Trigonal Hg3Zn3TeS2Se3 from first principles

Hg3Zn3TeS2Se3 was modelled from HgZnSSe (P3m1; itself made from ZnS by substitution) by replacing 33.3% of the S by Te in an ordered pattern.

How was it computed?
The geometry is from PBE (420 eV cutoff) under symmetry constraints. Single-point runs followed with the hybrid HSE06. Values from the machine-learned potential PET-OMAD-S+D3(BJ) follow a separate relaxation.

Computing times, on virtual CPUs of a shared Intel Xeon (Granite Rapids) server
Method | k-points | One run
PBE | 4×4×4 | 1.9 min on 1 CPU
r2SCAN+rVV10 | 4×4×4 | 1.7 min on 1 CPU
HSE06 | 2×3×3 | 4.4 min on 2 CPUs
PET-OMAD-S+D3(BJ) | n/a | under 1 s on 1 CPU
One run is the wall time to compute the 12-atom cell from scratch, at fixed geometry with those k-points, plus any analysis of its bands, orbitals and charges, which differs between methods.

Spin-orbit coupling is left out of the properties listed below, though the crystal holds Hg and Te. The formation energy's elemental references include the S8 molecule.

Where are the atoms?
data_Hg3Zn3TeS2Se3
_symmetry_space_group_name_H-M 'P31m'
_symmetry_Int_Tables_number 157
_cell_length_a 7.287
_cell_length_b 7.287
_cell_length_c 6.948
_cell_angle_alpha 90
_cell_angle_beta 90
_cell_angle_gamma 120
loop_
_atom_site_label
_atom_site_fract_x
_atom_site_fract_y
_atom_site_fract_z
Te1 0 0 0.3554
S1 0.3333 0.6667 0.3522
Zn1 0 0 0.974
Zn2 0.3333 0.6667 0.0128
Se1 0 0.3403 0.8912
Hg1 0 0.357 0.5058

Hg has 2 S at 2.58, 1 Se at 2.68 and 1 Te at 2.80 Å.

What is known of its stability?
At 0 K, PBE finds no imaginary vibration at the zone centre.

What does the calculation predict?
Property | PBE | HSE06 | PET-OMAD-S+D3(BJ)
Band gap (eV) | 0.05 | 0.96 | n/a
Formation energy (eV/atom) | −0.398 | n/a | −0.359
Volume per atom (Å³) | 26.63 | n/a | 24.30
Bulk modulus (GPa) | 48 | n/a | 61
Shear modulus (GPa) | 18 | n/a | 19
Debye temperature from elasticity (K) | 189 | n/a | 191

The PBE gap is so narrow that the bands may be crossed or inverted.